Relaxed structures: Cd2Hg3S2Se3

Biaxial strain was applied to Cd2Hg3S2Se3 in the (100) plane. Positive strain is tensile. Indices refer to the conventional cell of the ordered crystal (Cm). The atoms and the rest of the lattice relaxed, so that the only stress is the imposed one.

Cd2Hg3S2Se3 (Cm), relaxed in N12 (VASP):
{"group": "Cm", "cell": {"a": 14.166, "b": 4.274, "c": 10.464, "beta": 119.55}, "sites": [["Cd", "2a", 0.0991, 0.5, 0.4059], ["Cd", "2a", 0.4912, 0.5, 0.9908], ["Hg", "2a", 0.2024, 0, 0.792], ["Hg", "2a", 0.2965, 0.5, 0.2], ["Hg", "2a", 0.4106, 0, 0.6116], ["S", "2a", 0.1038, 0.5, 0.6507], ["S", "2a", 0.4009, 0, 0.8515], ["Se", "2a", 0.0002, 0, 0.2495], ["Se", "2a", 0.1933, 0, 0.0405], ["Se", "2a", 0.3021, 0.5, 0.4575]]}

Cd2Hg3S2Se3 (Cm), -1.2% biaxial strain in the (100) plane, relaxed in r2SCAN (VASP):
{"group": "Cm", "cell": {"a": 14.258, "b": 4.245, "c": 10.379, "beta": 118.41}, "sites": [["Cd", "2a", 0.0992, 0.5, 0.4043], ["Cd", "2a", 0.4915, 0.5, 0.9906], ["Hg", "2a", 0.2045, 0, 0.7923], ["Hg", "2a", 0.2959, 0.5, 0.2002], ["Hg", "2a", 0.4129, 0, 0.6101], ["S", "2a", 0.104, 0.5, 0.6521], ["S", "2a", 0.4001, 0, 0.8507], ["Se", "2a", 0.1925, 0, 0.0411], ["Se", "2a", 0.3014, 0.5, 0.4591], ["Se", "2a", 0.4981, 0.5, 0.2496]]}

Cd2Hg3S2Se3 (Cm), -1.2% biaxial strain in the (100) plane, relaxed in PBEsol (VASP):
{"group": "Cm", "cell": {"a": 14.141, "b": 4.21, "c": 10.299, "beta": 118.39}, "sites": [["Cd", "2a", 0.0997, 0.5, 0.405], ["Cd", "2a", 0.4917, 0.5, 0.9905], ["Hg", "2a", 0.2037, 0, 0.7915], ["Hg", "2a", 0.2964, 0.5, 0.1999], ["Hg", "2a", 0.4123, 0, 0.6107], ["S", "2a", 0.1037, 0.5, 0.6522], ["S", "2a", 0.3998, 0, 0.8507], ["Se", "2a", 0.1927, 0, 0.0411], ["Se", "2a", 0.3016, 0.5, 0.4587], ["Se", "2a", 0.4984, 0.5, 0.2497]]}

Cd2Hg3S2Se3 (Cm), -1.2% biaxial strain in the (100) plane, relaxed in N12 (VASP):
{"group": "Cm", "cell": {"a": 14.189, "b": 4.223, "c": 10.339, "beta": 118.43}, "sites": [["Cd", "2a", 0.0995, 0.5, 0.405], ["Cd", "2a", 0.4914, 0.5, 0.9903], ["Hg", "2a", 0.2037, 0, 0.7921], ["Hg", "2a", 0.2969, 0.5, 0.1999], ["Hg", "2a", 0.412, 0, 0.6108], ["S", "2a", 0.1035, 0.5, 0.6512], ["S", "2a", 0.4001, 0, 0.8515], ["Se", "2a", 0.1924, 0, 0.041], ["Se", "2a", 0.3014, 0.5, 0.4585], ["Se", "2a", 0.4991, 0.5, 0.2497]]}

Cd2Hg3S2Se3 (Cm), -2.4% biaxial strain in the (100) plane, relaxed in r2SCAN (VASP):
{"group": "Cm", "cell": {"a": 14.295, "b": 4.193, "c": 10.253, "beta": 117.22}, "sites": [["Cd", "2a", 0.0997, 0.5, 0.4033], ["Cd", "2a", 0.4919, 0.5, 0.9901], ["Hg", "2a", 0.2061, 0, 0.7924], ["Hg", "2a", 0.2962, 0.5, 0.2002], ["Hg", "2a", 0.4145, 0, 0.6086], ["S", "2a", 0.1037, 0.5, 0.6527], ["S", "2a", 0.3992, 0, 0.8505], ["Se", "2a", 0.1914, 0, 0.0417], ["Se", "2a", 0.3006, 0.5, 0.4605], ["Se", "2a", 0.4968, 0.5, 0.25]]}

Cd2Hg3S2Se3 (Cm), -2.4% biaxial strain in the (100) plane, relaxed in PBEsol (VASP):
{"group": "Cm", "cell": {"a": 14.182, "b": 4.158, "c": 10.175, "beta": 117.25}, "sites": [["Cd", "2a", 0.1002, 0.5, 0.4038], ["Cd", "2a", 0.4919, 0.5, 0.9899], ["Hg", "2a", 0.2053, 0, 0.7917], ["Hg", "2a", 0.2966, 0.5, 0.1999], ["Hg", "2a", 0.4142, 0, 0.6096], ["S", "2a", 0.1035, 0.5, 0.6527], ["S", "2a", 0.3989, 0, 0.8505], ["Se", "2a", 0.1916, 0, 0.0417], ["Se", "2a", 0.3009, 0.5, 0.4602], ["Se", "2a", 0.497, 0.5, 0.25]]}

Cd2Hg3S2Se3 (Cm), -2.4% biaxial strain in the (100) plane, relaxed in N12 (VASP):
{"group": "Cm", "cell": {"a": 14.217, "b": 4.172, "c": 10.214, "beta": 117.29}, "sites": [["Cd", "2a", 0.1, 0.5, 0.4041], ["Cd", "2a", 0.4917, 0.5, 0.9898], ["Hg", "2a", 0.2049, 0, 0.7922], ["Hg", "2a", 0.2972, 0.5, 0.1999], ["Hg", "2a", 0.4135, 0, 0.6097], ["S", "2a", 0.1032, 0.5, 0.6517], ["S", "2a", 0.3993, 0, 0.8514], ["Se", "2a", 0.1915, 0, 0.0417], ["Se", "2a", 0.3007, 0.5, 0.4596], ["Se", "2a", 0.4979, 0.5, 0.25]]}

Cd2Hg3S2Se3 (Cm), -3.6% biaxial strain in the (100) plane, relaxed in r2SCAN (VASP) (doubtful):
{"group": "Cm", "cell": {"a": 14.338, "b": 4.142, "c": 10.126, "beta": 116.04}, "sites": [["Cd", "2a", 0.0078, 0, 0.0105], ["Cd", "2a", 0.3998, 0, 0.5979], ["Hg", "2a", 0.0839, 0.5, 0.3932], ["Hg", "2a", 0.2035, 0, 0.7998], ["Hg", "2a", 0.2923, 0.5, 0.2075], ["S", "2a", 0.1016, 0.5, 0.1497], ["S", "2a", 0.3965, 0, 0.3465], ["Se", "2a", 0.0046, 0, 0.7494], ["Se", "2a", 0.2003, 0, 0.5379], ["Se", "2a", 0.3097, 0.5, 0.9576]]}

Cd2Hg3S2Se3 (Cm), -3.6% biaxial strain in the (100) plane, relaxed in PBEsol (VASP):
{"group": "Cm", "cell": {"a": 14.218, "b": 4.107, "c": 10.049, "beta": 116.01}, "sites": [["Cd", "2a", 0.1007, 0.5, 0.4024], ["Cd", "2a", 0.4922, 0.5, 0.9892], ["Hg", "2a", 0.2067, 0, 0.7916], ["Hg", "2a", 0.2969, 0.5, 0.2], ["Hg", "2a", 0.4159, 0, 0.6082], ["S", "2a", 0.1034, 0.5, 0.6533], ["S", "2a", 0.398, 0, 0.8504], ["Se", "2a", 0.1905, 0, 0.0424], ["Se", "2a", 0.3002, 0.5, 0.4619], ["Se", "2a", 0.4956, 0.5, 0.2505]]}

Cd2Hg3S2Se3 (Cm), -3.6% biaxial strain in the (100) plane, relaxed in N12 (VASP):
{"group": "Cm", "cell": {"a": 14.256, "b": 4.12, "c": 10.087, "beta": 116.16}, "sites": [["Cd", "2a", 0.1005, 0.5, 0.4031], ["Cd", "2a", 0.4919, 0.5, 0.9892], ["Hg", "2a", 0.2064, 0, 0.7924], ["Hg", "2a", 0.2976, 0.5, 0.1998], ["Hg", "2a", 0.4151, 0, 0.6082], ["S", "2a", 0.103, 0.5, 0.6524], ["S", "2a", 0.3985, 0, 0.8512], ["Se", "2a", 0.1904, 0, 0.0424], ["Se", "2a", 0.2999, 0.5, 0.461], ["Se", "2a", 0.4967, 0.5, 0.2504]]}

Cd2Hg3S2Se3 (Cm), -3.6% biaxial strain in the (100) plane, other dimensions held, relaxed in r2SCAN (VASP):
{"group": "Cm", "cell": {"a": 14.104, "b": 4.142, "c": 10.126, "beta": 118.72}, "sites": [["Cd", "2a", 0.0079, 0, 0.0082], ["Cd", "2a", 0.4012, 0, 0.5977], ["Hg", "2a", 0.0831, 0.5, 0.3902], ["Hg", "2a", 0.2064, 0, 0.7986], ["Hg", "2a", 0.2917, 0.5, 0.2075], ["S", "2a", 0.0994, 0.5, 0.1502], ["S", "2a", 0.3949, 0, 0.3471], ["Se", "2a", 0.0057, 0, 0.7511], ["Se", "2a", 0.1999, 0, 0.5381], ["Se", "2a", 0.3097, 0.5, 0.9613]]}

Cd2Hg3S2Se3 (Cm), -3.6% biaxial strain in the (100) plane, other dimensions held, relaxed in PBEsol (VASP):
{"group": "Cm", "cell": {"a": 13.99, "b": 4.107, "c": 10.049, "beta": 118.69}, "sites": [["Cd", "2a", 0.0993, 0.5, 0.4028], ["Cd", "2a", 0.4922, 0.5, 0.9918], ["Hg", "2a", 0.2074, 0, 0.7916], ["Hg", "2a", 0.2941, 0.5, 0.201], ["Hg", "2a", 0.4165, 0, 0.6108], ["S", "2a", 0.1048, 0.5, 0.6527], ["S", "2a", 0.4004, 0, 0.8502], ["Se", "2a", 0.1904, 0, 0.0386], ["Se", "2a", 0.3003, 0.5, 0.4616], ["Se", "2a", 0.4946, 0.5, 0.249]]}

Cd2Hg3S2Se3 (Cm), -3.6% biaxial strain in the (100) plane, other dimensions held, relaxed in N12 (VASP):
{"group": "Cm", "cell": {"a": 14.043, "b": 4.12, "c": 10.087, "beta": 118.66}, "sites": [["Cd", "2a", 0.0996, 0.5, 0.4037], ["Cd", "2a", 0.4921, 0.5, 0.9912], ["Hg", "2a", 0.2066, 0, 0.792], ["Hg", "2a", 0.2956, 0.5, 0.2006], ["Hg", "2a", 0.4153, 0, 0.6109], ["S", "2a", 0.1039, 0.5, 0.6518], ["S", "2a", 0.4001, 0, 0.8511], ["Se", "2a", 0.1904, 0, 0.0392], ["Se", "2a", 0.3002, 0.5, 0.4604], ["Se", "2a", 0.4962, 0.5, 0.2492]]}
